Relaxed structures: CuBiSCl2

The amount of Sn in CuBiSCl2 was varied, by putting it in place of one Bi atom in cells of 30 and 20 atoms. In each cell the atoms and the lattice relaxed.

Sn substituting for Bi in CuBiSCl2 (Cmcm), 16.7% Sn, spin-polarized, relaxed in PBE+D3(BJ) (VASP):
{"group": "Amm2", "cell": {"a": 8.53, "b": 12.0, "c": 12.395}, "sites": [["Bi", "2a", 0, 0, 0.0415], ["Bi", "4d", 0, 0.1662, 0.5454], ["Bi", "4e", 0.5, 0.1696, 0.128], ["Cl", "4c", 0.1856, 0, 0.6845], ["Cl", "4c", 0.3115, 0, 0.9748], ["Cl", "8f", 0.1871, 0.1657, 0.1869], ["Cl", "8f", 0.3083, 0.1734, 0.4723], ["Cu", "4c", 0.2548, 0, 0.3425], ["Cu", "8f", 0.2551, 0.1641, 0.8391], ["S", "2a", 0, 0, 0.3993], ["S", "2b", 0.5, 0, 0.2719], ["S", "4d", 0, 0.1658, 0.8965], ["S", "4e", 0.5, 0.165, 0.7673], ["Sn", "2b", 0.5, 0, 0.6163]]}

Sn substituting for Bi in CuBiSCl2 (Cmcm), 25% Sn, relaxed in PBE+D3(BJ) (VASP):
20
Lattice="1.9836 6.1874 0 -7.9813 0.0152 0 3.9907 -0.0076 8.5598" pbc="T T T"
Cu -5.908 6.152 0.027
Cu -1.982 6.023 0.09
Cl -3.967 4.498 0.493
Cl -0.063 4.483 0.495
S -4.02 0.814 2.14
S -0.009 0.783 2.14
Bi -2.002 2.524 2.14
Sn -6.007 2.654 2.14
Cl -3.967 4.498 3.787
Cl -0.063 4.483 3.785
Cu -1.982 6.023 4.19
Cu 2.074 6.137 4.253
Cl -2.01 1.821 4.804
Cl 1.946 1.835 4.848
Bi -0.012 3.578 6.407
Bi 3.979 3.571 6.433
S -2.009 5.407 6.425
S 1.982 5.399 6.415
Cl -2.045 1.843 7.992
Cl 1.981 1.814 8.036
